Ga2Al2BN5 (R3m)

This crystal was built from Ga2Al2BP5 (R3m; itself made from GaP by substitution) by replacing P by N.

How was it computed?
Our DFT code relaxed the cell in r2SCAN, with our DFT code's soft PAW datasets, plane waves to 500 eV, Gaussian smearing of 0.1 eV. A copy was also relaxed with the hybrid HSE06 (our DFT code).

Computing times, on virtual CPUs of a shared AMD EPYC server
Method | k-points | One run
r2SCAN (our DFT code) | 9×9×9 | 95 s on 1 CPU
r2SCAN (VASP) | 9×9×9 | not given
r2SCAN+rVV10 (our DFT code) | 9×9×9 | 59 s on 1 CPU
r2SCAN-L (VASP) | 9×9×9 | not given
DD-RSH-CAM (VASP) | 5×5×5 | not given
HSE06 (our DFT code) | 9×9×9 | 90 s on 8 CPUs
One run is the wall time to compute the 10-atom cell from scratch, at fixed geometry with those k-points, plus any analysis of its bands, orbitals and charges, which differs between methods. One run of DD-RSH-CAM (VASP) leaves out the run for its permittivity.

A machine-learned potential finds that this structure, once disturbed, distorts and gains at least 69 meV per atom.

Where are the atoms?
The crystal is trigonal (R3m). Its primitive cell in fractional coordinates:
a, b, c = 3.042, 3.042, 12.533 Å; α, β, γ = 96.97°, 90°, 60°
B 0.1956 0.6088 0.4131
Al 0.8042 0.3915 0.5873
Al 0.4028 0.1945 0.7917
N 0.948 0.104 0.156
N 0.543 0.914 0.371
N 0.155 0.6901 0.5351
N 0.754 0.492 0.7381
N 0.3528 0.2944 0.9417
Ga 0.9995 0.0009 0.0014
Ga 0.5951 0.8098 0.2146

What is known of its stability?
At 0 K, PBEsol in our DFT code finds no imaginary vibration at the zone centre, though the machine-learned potential PET-OMAD-S finds it unstable, with imaginary vibration in a supercell of 40 atoms (down to 181i cm⁻¹).

What does the calculation predict?
Property | Method and value
Band gap (eV) | r2SCAN gives 3.13, HSE06 gives 3.82
Formation energy (eV/atom) | r2SCAN gives −0.943, HSE06 gives −0.836
Volume per atom (Å³) | r2SCAN gives 9.94, HSE06 gives 9.90
Harmonic-mean electron mass (m_e) | r2SCAN gives 0.427, HSE06 gives 0.411

In r2SCAN the gap is indirect; the valence edge is mainly N p. The hybrid DD-RSH-CAM in the program VASP disagrees on the band gap, giving 5.01 eV. r2SCAN-L in the program VASP disagrees on the harmonic-mean electron mass, giving 0.302 m_e.